Tetragonal Ba3CaTa4Ir4 from first principles

Ba3CaTa4Ir4 was modelled from SrTaIr (P4/nmm) by replacing 75% of the Sr by Ba in an ordered pattern, then replacing Sr by Ca.

We optimised the atoms and lattice with plane-wave r2SCAN in VASP, keeping the symmetry. For comparison we relaxed it with PBEsol (Quantum ESPRESSO), the machine-learned potential PET-MAD-S 1.6 and SG4 (VASP).

Computing times, on virtual CPUs of a shared Intel Xeon server
Method | k-points | One run
r2SCAN (VASP) | 6×6×6 | not given
PBEsol (Quantum ESPRESSO) | 6×6×6 | 3.6 min on 16 CPUs
SG4 (VASP) | 6×6×6 | not given
PET-MAD-S 1.6 | n/a | under 1 s on 1 CPU
One run is the wall time to compute the 12-atom cell from scratch, at fixed geometry with those k-points, plus any analysis of its bands, orbitals and charges, which differs between methods.

SG4 is a GGA for solids, built on the semiclassical atom's expansion to fourth order. The density of states is a broadened average over interpolated bands, and can be 20% or more from the value at the Fermi level itself.

Property | r2SCAN | PBEsol | PET-MAD-S 1.6 | SG4
Formation energy (eV/atom) | −0.406 | −0.264 | −0.423 | −0.232
Volume per atom (Å³) | 26.78 | 25.57 | 27.39 | 25.63
Bulk modulus (GPa) | n/a | n/a | 49 | n/a
Density of states within 0.4 eV of E_F (states/eV per atom) | 0.80 | 0.84 | n/a | 0.84

It has no band gap in r2SCAN, and the states at the Fermi level are mainly Ta d, Ir p and Ir d.

At 0 K, PET-MAD-S 1.6 finds no imaginary vibration in a supercell of 48 atoms.

{"space_group": "I4mm (No. 107)", "abc_angstrom": [6.41, 6.41, 15.639], "angles": [90, 90, 90], "sites": [["Ba", "4b", 0, 0.5, 0.4288], ["Ba", "2a", 0, 0, 0.5696], ["Ca", "2a", 0, 0, 0.0929], ["Ta", "8c", 0.2505, 0.2505, 0.2475], ["Ir", "4b", 0, 0.5, 0.1696], ["Ir", "2a", 0, 0, 0.3232], ["Ir", "2a", 0, 0, 0.8276]]}